Relaxed structures: Ge5Si7

One point defect at a time was put into Ge5Si7: Si vacancy (site 2 of 7); Ge vacancy (site 2 of 5). The perfect cell has 36 atoms. Its lattice was held, and the atoms relaxed.

A neutral Si vacancy (site 2 of 7) in Ge5Si7 (Cm), 36-atom cell, spin-polarized, relaxed in PBEsol (GPAW):
35
Lattice="6.4883 -5.8848 0.0001 -6.4883 -5.8848 -0.0001 4.7185 0 -10.0026" pbc="T T T"
Si -0.046 -7.822 -9.105
Si -0.046 -3.948 -9.105
Si 6.549 -5.885 -8.902
Si 4.085 -9.839 -8.684
Si 4.179 -5.885 -8.708
Si 4.085 -1.931 -8.684
Si 3.525 -7.837 -7.521
Si 9.861 -5.885 -7.46
Si 3.525 -3.932 -7.521
Si 1.189 -7.878 -7.107
Si 1.189 -3.891 -7.107
Ge 7.155 -7.652 -6.045
Ge 7.155 -4.118 -6.045
Ge 0.572 -5.885 -5.854
Si 4.764 -7.824 -5.506
Si -1.823 -5.885 -5.486
Si 4.764 -3.945 -5.506
Ge 4.136 -9.794 -4.218
Ge 4.126 -5.885 -4.227
Ge 4.136 -1.976 -4.218
Si 1.753 -9.821 -3.859
Si 1.753 -1.949 -3.859
Si 1.761 -5.885 -3.765
Ge 1.202 -7.855 -2.516
Ge -5.269 -5.885 -2.548
Ge 1.202 -3.914 -2.516
Ge -1.201 -7.856 -2.041
Ge 5.287 -5.885 -2.048
Ge -1.201 -3.914 -2.041
Si -1.765 -9.812 -0.752
Si -1.726 -5.885 -0.767
Si -1.765 -1.957 -0.752
Ge -4.113 -5.885 -0.374
Ge 2.352 -7.819 -0.289
Ge 2.352 -3.951 -0.289

A neutral Ge vacancy (site 2 of 5) in Ge5Si7 (Cm), 36-atom cell, relaxed in PBEsol (GPAW):
35
Lattice="6.4883 -5.8848 0.0001 -6.4883 -5.8848 -0.0001 4.7185 0 -10.0026" pbc="T T T"
Si 0 -7.835 -9.054
Si 6.508 -5.885 -9.095
Si 0 -3.935 -9.054
Si 4.147 -9.827 -8.695
Si 4.15 -5.885 -8.697
Si 4.147 -1.943 -8.695
Si 3.493 -7.844 -7.506
Si 3.493 -3.925 -7.506
Si -2.787 -5.885 -7.392
Si 7.789 -5.885 -7.094
Si 1.168 -7.703 -6.982
Si 1.168 -4.067 -6.982
Ge 0.594 -9.791 -5.867
Ge 0.594 -1.979 -5.867
Si 4.685 -7.844 -5.471
Si 4.685 -3.926 -5.471
Si -1.387 -5.885 -5.37
Si 1.342 -5.885 -4.284
Ge 3.897 -5.885 -4.291
Ge -2.322 -7.816 -4.212
Ge -2.322 -3.953 -4.212
Si 1.769 -9.824 -3.778
Si 1.769 -1.945 -3.778
Ge 1.215 -7.77 -2.629
Ge 1.215 -4 -2.629
Ge 7.641 -5.885 -2.511
Ge 5.179 -5.885 -2.11
Ge -1.18 -7.873 -2.032
Ge -1.18 -3.897 -2.032
Si -1.727 -5.885 -0.766
Si -1.745 -9.831 -0.75
Si -1.745 -1.938 -0.75
Ge 2.368 -7.836 -0.383
Ge 2.368 -3.933 -0.383
Ge -4.129 -5.885 -0.348
